Relaxed structures: BeO

One point defect at a time was put into BeO: Be vacancy; O vacancy; O interstitial. The perfect cell has 36 atoms. Its lattice was held, and the atoms relaxed.

A neutral Be vacancy in BeO (P63/m), 36-atom cell, spin-polarized, relaxed in r2SCAN (VASP):
35
Lattice="6.3977 0 0 -3.1988 5.5405 0 0 0 8.2445" pbc="T T T"
O 0.816 2.244 0.687
Be 1.737 3.74 0.687
O -1.748 3.929 0.687
O 0.907 5.059 0.687
Be -0.861 5.186 0.687
Be 4.11 3.252 2.005
Be 4.019 0.357 2.061
O 2.296 0.497 2.077
Be 1.494 1.841 2.097
O 2.482 3.299 2.054
O 4.734 1.733 2.173
O 0.719 2.229 3.445
Be -0.849 2.272 3.439
Be 1.701 3.667 3.437
O -1.608 3.805 3.439
O 0.91 5.022 3.439
Be -0.824 5.16 3.439
Be 4.033 0.362 4.809
O 2.302 0.497 4.809
O 4.813 1.734 4.809
Be 1.522 1.861 4.809
O 2.493 3.298 4.809
Be 4.067 3.303 4.809
O 0.719 2.229 6.174
Be -0.849 2.272 6.18
Be 1.701 3.667 6.182
O -1.608 3.805 6.18
O 0.91 5.022 6.18
Be -0.824 5.16 6.179
O 4.734 1.733 7.446
O 2.296 0.497 7.541
Be 1.494 1.841 7.522
Be 4.019 0.357 7.558
O 2.482 3.299 7.565
Be 4.11 3.252 7.614

A neutral Be vacancy in BeO (P63/m), 36-atom cell, spin-polarized, relaxed in PBEsol (VASP):
35
Lattice="6.407 0 0 -3.2035 5.5486 0 0 0 8.2595" pbc="T T T"
O 0.821 2.26 0.688
Be 1.705 3.706 0.688
O -1.739 3.915 0.688
O 0.892 5.06 0.688
Be -0.833 5.191 0.688
Be 4.113 3.242 2.025
Be 4.018 0.361 2.067
O 2.296 0.494 2.079
Be 1.489 1.849 2.077
O 2.494 3.322 2.062
O 4.736 1.736 2.186
O 0.727 2.24 3.448
Be -0.85 2.281 3.443
Be 1.7 3.667 3.442
O -1.606 3.809 3.446
O 0.905 5.031 3.447
Be -0.816 5.17 3.447
Be 4.029 0.368 4.818
O 2.31 0.502 4.818
O 4.824 1.741 4.818
Be 1.535 1.877 4.818
O 2.498 3.302 4.818
Be 4.079 3.298 4.818
O 0.727 2.24 6.188
Be -0.85 2.281 6.193
Be 1.7 3.667 6.194
O -1.606 3.809 6.19
O 0.905 5.031 6.189
Be -0.816 5.17 6.189
O 4.736 1.736 7.451
Be 4.018 0.361 7.569
O 2.296 0.494 7.557
Be 1.489 1.849 7.559
Be 4.113 3.242 7.611
O 2.494 3.322 7.574

A neutral O vacancy in BeO (P63/m), 36-atom cell, relaxed in r2SCAN (VASP):
35
Lattice="6.3977 0 0 -3.1988 5.5405 0 0 0 8.2445" pbc="T T T"
Be -0.856 2.233 0.687
O 0.716 2.231 0.687
Be 1.704 3.671 0.687
O 0.89 5.022 0.687
Be -0.882 5.078 0.687
Be 4.005 0.372 2.044
O 2.277 0.477 2.048
O 4.807 1.758 2.041
Be 4.088 3.32 2.021
Be 1.508 1.858 2.056
O 2.503 3.303 2.054
O 0.715 2.24 3.429
Be -0.865 2.254 3.43
Be 1.703 3.68 3.427
O -1.616 3.807 3.43
O 0.913 5.051 3.429
Be -0.827 5.169 3.434
Be 4.032 0.376 4.809
O 2.295 0.504 4.809
O 4.821 1.743 4.809
Be 1.506 1.874 4.809
O 2.486 3.312 4.809
Be 4.062 3.302 4.809
O 0.715 2.24 6.19
Be -0.865 2.254 6.189
Be 1.703 3.68 6.191
O -1.616 3.807 6.189
O 0.913 5.051 6.19
Be -0.827 5.169 6.185
Be 4.005 0.372 7.575
O 2.277 0.477 7.571
O 4.807 1.758 7.578
Be 1.508 1.858 7.563
O 2.503 3.303 7.564
Be 4.088 3.32 7.598

A neutral O vacancy in BeO (P63/m), 36-atom cell, relaxed in PBEsol (VASP):
35
Lattice="6.407 0 0 -3.2035 5.5486 0 0 0 8.2595" pbc="T T T"
O 0.72 2.24 0.688
Be -0.86 2.255 0.688
Be 1.699 3.668 0.688
O 0.884 5.026 0.688
Be -0.872 5.074 0.688
Be 4.001 0.376 2.047
O 2.281 0.474 2.049
O 4.812 1.763 2.044
Be 4.098 3.319 2.022
Be 1.518 1.867 2.059
O 2.506 3.304 2.058
O 0.719 2.247 3.435
Be -0.869 2.266 3.435
Be 1.698 3.679 3.433
O -1.617 3.81 3.435
O 0.91 5.059 3.434
Be -0.818 5.174 3.439
Be 4.027 0.38 4.818
O 2.303 0.505 4.818
O 4.827 1.749 4.818
Be 1.516 1.884 4.818
O 2.488 3.313 4.818
Be 4.07 3.298 4.818
O 0.719 2.247 6.201
Be -0.869 2.266 6.201
Be 1.698 3.679 6.203
O -1.617 3.81 6.201
O 0.91 5.059 6.202
Be -0.818 5.174 6.197
Be 4.001 0.376 7.589
O 2.281 0.474 7.587
O 4.812 1.763 7.592
Be 1.518 1.867 7.577
O 2.506 3.304 7.578
Be 4.098 3.319 7.615

A neutral O interstitial in BeO (P63/m), 36-atom cell, relaxed in r2SCAN (VASP):
37
Lattice="6.3977 0 0 -3.1988 5.5405 0 0 0 8.2445" pbc="T T T"
O -1.625 3.675 0.645
Be 1.71 3.762 0.648
Be -0.885 5.042 0.628
Be -0.817 2.202 0.674
O 0.756 2.325 0.672
O 0.817 5.051 0.695
O 1.785 0.064 2.061
Be 4.153 0.409 2.061
O 2.721 1.198 2.061
O 5.036 1.67 2.061
Be 1.504 2.143 2.061
Be 4.067 3.327 2.061
O 2.499 3.571 2.061
Be -0.817 2.202 3.449
O 0.817 5.051 3.428
O 0.756 2.325 3.451
O -1.625 3.675 3.477
Be 1.71 3.762 3.474
Be -0.885 5.042 3.494
Be 3.974 0.352 4.811
O 2.232 0.464 4.81
O 4.839 1.658 4.822
Be 1.517 1.874 4.801
Be 4.067 3.221 4.834
O 2.501 3.323 4.826
Be -0.843 2.174 6.183
O 0.729 2.229 6.183
O -1.607 3.739 6.183
Be 1.681 3.67 6.183
O 0.852 5.01 6.183
Be -0.872 5.134 6.183
O 4.839 1.658 7.545
Be 4.067 3.221 7.533
O 2.501 3.323 7.541
Be 3.974 0.352 7.556
O 2.232 0.464 7.557
Be 1.517 1.874 7.566

A neutral O interstitial in BeO (P63/m), 36-atom cell, relaxed in PBEsol (VASP):
37
Lattice="6.407 0 0 -3.2035 5.5486 0 0 0 8.2595" pbc="T T T"
O -1.628 3.683 0.642
Be 1.709 3.759 0.65
Be -0.879 5.051 0.632
Be -0.822 2.217 0.668
O 0.755 2.329 0.672
O 0.821 5.06 0.698
O 1.787 0.06 2.065
Be 4.153 0.411 2.065
O 2.724 1.192 2.065
O 5.023 1.697 2.065
Be 1.514 2.153 2.065
Be 4.083 3.296 2.065
O 2.502 3.565 2.065
O 0.821 5.06 3.432
Be -0.822 2.217 3.462
O 0.755 2.329 3.458
O -1.628 3.683 3.488
Be 1.709 3.759 3.48
Be -0.879 5.051 3.497
Be 3.97 0.355 4.82
O 2.243 0.467 4.819
O 4.843 1.666 4.831
Be 1.529 1.884 4.81
Be 4.074 3.217 4.844
O 2.502 3.321 4.835
Be -0.847 2.189 6.195
O 0.732 2.233 6.195
O -1.606 3.743 6.195
Be 1.676 3.667 6.195
O 0.852 5.018 6.195
Be -0.862 5.14 6.195
Be 4.074 3.217 7.545
Be 3.97 0.355 7.57
O 2.243 0.467 7.571
O 4.843 1.666 7.558
Be 1.529 1.884 7.579
O 2.502 3.321 7.554
